Relaxed structures: LaN

The crystal structure of LaN was changed from wurtzite to rocksalt or NiAs type. The composition was held, and the atoms and the lattice relaxed within each structure's symmetry.

LaN (P63mc), relaxed in r2SCAN (VASP):
{"group": "P6_3mc", "cell": {"a": 4.158, "c": 5.834}, "sites": [["La", "2b", "1/3", "2/3", 0.9947], ["N", "2b", "1/3", "2/3", 0.4168]]}

LaN (P63mc), relaxed in PBEsol (Quantum ESPRESSO):
{"group": "P6_3mc", "cell": {"a": 4.123, "c": 5.798}, "sites": [["La", "2b", "1/3", "2/3", 0.9951], ["N", "2b", "1/3", "2/3", 0.4164]]}

LaN (P63mc), relaxed in optB88-vdW (VASP):
{"group": "P6_3mc", "cell": {"a": 4.174, "c": 5.791}, "sites": [["La", "2b", "1/3", "2/3", 0.9923], ["N", "2b", "1/3", "2/3", 0.4192]]}

LaN (Fm-3m), unstable to distortion according to a learned potential, relaxed in r2SCAN (VASP):
{"group": "Fm-3m", "cell": {"a": 5.3}, "sites": [["La", "4a", 0, 0, 0], ["N", "4b", 0, 0, 0.5]]}

LaN (Fm-3m), unstable to distortion according to a learned potential, relaxed in optB88-vdW (VASP):
{"group": "Fm-3m", "cell": {"a": 5.3}, "sites": [["La", "4a", 0, 0, 0], ["N", "4b", 0, 0, 0.5]]}

LaN (P63/mmc), unstable to distortion according to a learned potential, relaxed in r2SCAN (VASP):
{"group": "P6_3/mmc", "cell": {"a": 3.653, "c": 6.366}, "sites": [["La", "2a", 0, 0, 0], ["N", "2c", "1/3", "2/3", 0.25]]}

LaN (P63/mmc), unstable to distortion according to a learned potential, relaxed in PBEsol (Quantum ESPRESSO):
{"group": "P6_3/mmc", "cell": {"a": 3.619, "c": 6.307}, "sites": [["La", "2a", 0, 0, 0], ["N", "2c", "1/3", "2/3", 0.25]]}

LaN (P63/mmc), unstable to distortion according to a learned potential, relaxed in optB88-vdW (VASP):
{"group": "P6_3/mmc", "cell": {"a": 3.652, "c": 6.386}, "sites": [["La", "2a", 0, 0, 0], ["N", "2c", "1/3", "2/3", 0.25]]}
